Relaxed structures: RhIr3O8

Biaxial strain was applied to RhIr3O8 in the (001) plane. Positive strain is tensile. Indices refer to the conventional cell of the ordered crystal (Cmmm). On the tetragonal axes of the simpler crystal in which Rh and Ir aren't told apart, (001) is of the type {001}. The atoms and the rest of the lattice relaxed, so that the only stress is the imposed one.

RhIr3O8 (Cmmm), relaxed in LDA (VASP):
{"group": "Cmmm", "cell": {"a": 6.282, "b": 6.303, "c": 6.26}, "sites": [["Ir", "2c", 0, 0.5, 0.5], ["Ir", "4k", 0, 0, 0.2489], ["O", "4i", 0, 0.191, 0], ["O", "4j", 0, 0.1915, 0.5], ["O", "8o", 0.1918, 0.5, 0.2498], ["Rh", "2b", 0, 0.5, 0]]}

RhIr3O8 (Cmmm), relaxed in vdW-DF (SIESTA):
{"group": "Cmmm", "cell": {"a": 6.457, "b": 6.494, "c": 6.409}, "sites": [["Ir", "2c", 0, 0.5, 0.5], ["Ir", "4k", 0, 0, 0.2491], ["O", "4i", 0, 0.1892, 0], ["O", "4j", 0, 0.1921, 0.5], ["O", "8o", 0.1938, 0.5, 0.252], ["Rh", "2b", 0, 0.5, 0]]}

RhIr3O8 (Cmmm), -1% biaxial strain in the (001) plane, relaxed in LDA (VASP):
{"group": "Cmmm", "cell": {"a": 6.221, "b": 6.237, "c": 6.302}, "sites": [["Ir", "2c", 0, 0.5, 0.5], ["Ir", "4k", 0, 0, 0.2488], ["O", "4i", 0, 0.1901, 0], ["O", "4j", 0, 0.1902, 0.5], ["O", "8o", 0.1905, 0.5, 0.2498], ["Rh", "2b", 0, 0.5, 0]]}

RhIr3O8 (Cmmm), -1% biaxial strain in the (001) plane, relaxed in vdW-DF (SIESTA):
{"group": "Cmmm", "cell": {"a": 6.392, "b": 6.429, "c": 6.448}, "sites": [["Ir", "2c", 0, 0.5, 0.5], ["Ir", "4k", 0, 0, 0.2491], ["O", "4i", 0, 0.1886, 0], ["O", "4j", 0, 0.1911, 0.5], ["O", "8o", 0.1927, 0.5, 0.2519], ["Rh", "2b", 0, 0.5, 0]]}

RhIr3O8 (Cmmm), +1% biaxial strain in the (001) plane, relaxed in LDA (VASP):
{"group": "Cmmm", "cell": {"a": 6.346, "b": 6.363, "c": 6.218}, "sites": [["Ir", "2c", 0, 0.5, 0.5], ["Ir", "4k", 0, 0, 0.2489], ["O", "4i", 0, 0.1919, 0], ["O", "4j", 0, 0.1927, 0.5], ["O", "8o", 0.1931, 0.5, 0.2499], ["Rh", "2b", 0, 0.5, 0]]}

RhIr3O8 (Cmmm), +1% biaxial strain in the (001) plane, relaxed in vdW-DF (SIESTA):
{"group": "Cmmm", "cell": {"a": 6.521, "b": 6.559, "c": 6.371}, "sites": [["Ir", "2c", 0, 0.5, 0.5], ["Ir", "4k", 0, 0, 0.2492], ["O", "4i", 0, 0.1897, 0], ["O", "4j", 0, 0.193, 0.5], ["O", "8o", 0.1949, 0.5, 0.2521], ["Rh", "2b", 0, 0.5, 0]]}

RhIr3O8 (Cmmm), +2% biaxial strain in the (001) plane, relaxed in LDA (VASP):
{"group": "Cmmm", "cell": {"a": 6.409, "b": 6.426, "c": 6.175}, "sites": [["Ir", "2c", 0, 0.5, 0.5], ["Ir", "4k", 0, 0, 0.249], ["O", "4i", 0, 0.1927, 0], ["O", "4j", 0, 0.1939, 0.5], ["O", "8o", 0.1943, 0.5, 0.25], ["Rh", "2b", 0, 0.5, 0]]}

RhIr3O8 (Cmmm), +2% biaxial strain in the (001) plane, relaxed in vdW-DF (SIESTA):
{"group": "Cmmm", "cell": {"a": 6.586, "b": 6.624, "c": 6.332}, "sites": [["Ir", "2c", 0, 0.5, 0.5], ["Ir", "4k", 0, 0, 0.2493], ["O", "4i", 0, 0.1901, 0], ["O", "4j", 0, 0.1939, 0.5], ["O", "8o", 0.1959, 0.5, 0.2522], ["Rh", "2b", 0, 0.5, 0]]}

RhIr3O8 (Cmmm), +2% biaxial strain in the (001) plane, other dimensions held, relaxed in LDA (VASP):
{"group": "Cmmm", "cell": {"a": 6.409, "b": 6.426, "c": 6.258}, "sites": [["Ir", "2c", 0, 0.5, 0.5], ["Ir", "4k", 0, 0, 0.249], ["O", "4i", 0, 0.1913, 0], ["O", "4j", 0, 0.1926, 0.5], ["O", "8o", 0.1933, 0.5, 0.2502], ["Rh", "2b", 0, 0.5, 0]]}

RhIr3O8 (Cmmm), +2% biaxial strain in the (001) plane, other dimensions held, relaxed in vdW-DF (SIESTA):
{"group": "Cmmm", "cell": {"a": 6.586, "b": 6.624, "c": 6.408}, "sites": [["Ir", "2c", 0, 0.5, 0.5], ["Ir", "4k", 0, 0, 0.2492], ["O", "4i", 0, 0.189, 0], ["O", "4j", 0, 0.1929, 0.5], ["O", "8o", 0.1951, 0.5, 0.2524], ["Rh", "2b", 0, 0.5, 0]]}
